Monoclinic Sn4PtS9Se from first principles

The starting structure is that of SnS2 (P-3m1), with 1/5 of the Sn replaced by Pt and 1/10 of the S replaced by Se in one ordered arrangement.

How was it computed?
HSE06+D3: hybrid DFT (VASP), gave the structure
r2SCAN+D3(BJ): meta-GGA DFT (our DFT code), relaxed for itself
MACE-MPA-0+D3(BJ): machine-learned potential, relaxed for itself
rVV10: plane-wave DFT (our DFT code), relaxed for itself

Computing times, on virtual CPUs of a shared AMD EPYC server
Method | k-points | One run
HSE06+D3 (VASP) | 4×2×4 | not given
rVV10 (our DFT code) | 7×3×7 | 2.4 min on 1 CPU
r2SCAN+D3(BJ) (our DFT code) | 7×3×7 | 2.3 min on 2 CPUs
r2SCAN+rVV10 (VASP) | 7×3×7 | not given
TM (VASP) | 7×3×7 | not given
DD-RSH-CAM (our DFT code) | 4×2×4 | 3.5 min on 2 CPUs
MACE-MPA-0+D3(BJ) | n/a | under 1 s on 1 CPU
One run is the wall time to compute the 15-atom cell from scratch, at fixed geometry with those k-points, plus any analysis of its bands, orbitals and charges, which differs between methods. One run of DD-RSH-CAM (our DFT code) leaves out the run for its permittivity. Semilocal runs correct the energies, forces and stresses of HSE06+D3 (VASP) for a coarse k-mesh, and a single run's time leaves them out.

The formation energy's elemental references include the S8 molecule. HSE06+D3 (VASP): In tests on layered crystals, this functional mostly had a layer's own lattice within 1%, but put the layers 2 to 3% too far apart.

Where are the atoms?
Monoclinic, Cm (No. 8), with a = 22.249 Å, b = 3.644 Å, c = 8.730 Å, β = 103.8°
S 2a (0.3832, 0, 0.479), 2a (0.6185, 0, 0.540), 2a (0.9829, 0, 0.276), 2a (0.2180, 0, 0.328), 2a (0.5827, 0, 0.055), 2a (0.8173, 0, 0.126), 2a (0.1721, 0, 0.870), 2a (0.4168, 0, 0.922), 2a (0.7833, 0, 0.684)
Se 2a (0.0237, 0, 0.715)
Sn 2a (0.9999, 0, 0.999), 2a (0.2007, 0, 0.606), 2a (0.8003, 0, 0.405), 2a (0.3998, 0, 0.199)
Pt 2a (0.6005, 0, 0.797)

Pt has 4 S at 2.37 to 2.40 and 2 Se at 2.48 Å.

What is known of its stability?
At 0 K, MACE-MPA-0+D3(BJ) finds no imaginary vibration in a supercell of 30 atoms.

What does the calculation predict?
Property | Method and value
Formation energy (eV/atom) | r2SCAN+D3(BJ) gives −0.582, MACE-MPA-0+D3(BJ) gives −0.525, rVV10 gives −0.488
Bulk modulus (GPa) | MACE-MPA-0+D3(BJ) gives 45